Relaxed structures from a DFT study of interstitial Fe in CdS (P63mc)

They can include metastable forms and reference structures, such as a clean host or a free molecule. Learned potentials proposed many of the starting structures, and made any amorphous part.

A periodic cell (Cd24FeS24, charge +3, atomic moments summing to 4.5 μB), relaxed in r2SCAN+rVV10:
49
Lattice="8.2872 0 -6.7361 -4.1436 7.1769 -6.7361 4.1436 7.1769 6.7361" pbc="T T T"
Cd 4.528 4.666 -10.249
Fe 2.213 5.901 -8.332
S 4.093 4.848 -7.677
S 2.079 8.111 -7.622
S 6.249 8.29 -7.615
Cd 4.182 9.411 -6.751
Cd 6.215 5.971 -6.673
Cd 8.289 9.421 -6.662
Cd 0.592 6.807 -5.787
S -1.777 5.966 -4.401
S 4.138 2.401 -4.259
S 0.151 9.362 -4.332
S 6.302 5.978 -4.174
S 4.213 9.483 -4.226
S 8.393 9.469 -4.151
S 8.39 2.346 -4.149
S 2.117 5.97 -4.032
S 6.376 13.096 -3.948
Cd 6.23 1.305 -3.55
Cd 4.114 11.869 -3.589
Cd 0.043 11.786 -3.459
Cd 4.257 4.772 -3.43
Cd -1.984 8.31 -3.389
Cd 8.328 4.742 -3.32
Cd 6.284 8.357 -3.326
Cd 2.236 8.35 -3.156
Cd 0.132 4.681 -3.127
S 2.151 1.141 -0.853
S 4.161 4.866 -0.89
S -0.03 11.779 -0.884
S 4.392 12.04 -0.901
S 8.243 4.658 -0.758
S 6.25 8.381 -0.812
S 0.001 4.738 -0.659
S 10.411 8.325 -0.748
S 2.178 8.427 -0.683
Cd 10.344 5.889 -0.232
Cd 1.954 13.067 -0.243
Cd 4.123 2.545 -0.133
Cd 8.312 9.571 -0.063
Cd 6.236 5.999 0.016
Cd 0.08 2.319 0.056
Cd 2.083 6.002 0.061
Cd 4.267 9.608 0.103
S 2.134 5.884 2.594
S 6.216 5.947 2.558
S 4.181 9.568 2.604
Cd 6.248 8.352 3.339
Cd 2.182 8.265 3.424
